Relaxed structures: Ag2MnGaSe4

The Mn and Ag atoms of Ag2MnGaSe4 were arranged in different patterns on the sites that they share. All patterns used one cell of 16 atoms with 6 of these sites, and the atoms and the lattice relaxed.

Ag2MnGaSe4 (C2), spin-polarized, relaxed in PBEsol (VASP):
{"group": "C2", "cell": {"a": 8.237, "b": 11.312, "c": 5.825, "beta": 134.99}, "sites": [["Ag", "2a", 0, 0.0001, 0], ["Ag", "2b", 0, 0.7498, 0.5], ["Ga", "2b", 0, 0.2502, 0.5], ["Mn", "2a", 0, 0.5, 0], ["Se", "4c", 0.2258, 0.3753, 0.4756], ["Se", "4c", 0.2499, 0.1246, 0.9753]]}

Ag2MnGaSe4 (Fmm2), spin-polarized, relaxed in PBEsol (VASP):
{"group": "Fmm2", "cell": {"a": 8.031, "b": 8.036, "c": 11.922}, "sites": [["Ag", "8b", 0.25, 0.25, 0.0001], ["Ga", "4a", 0, 0, 0.2501], ["Mn", "4a", 0, 0, 0.75], ["Se", "8c", 0, 0.2499, 0.3646], ["Se", "8d", 0.2497, 0, 0.1353]]}
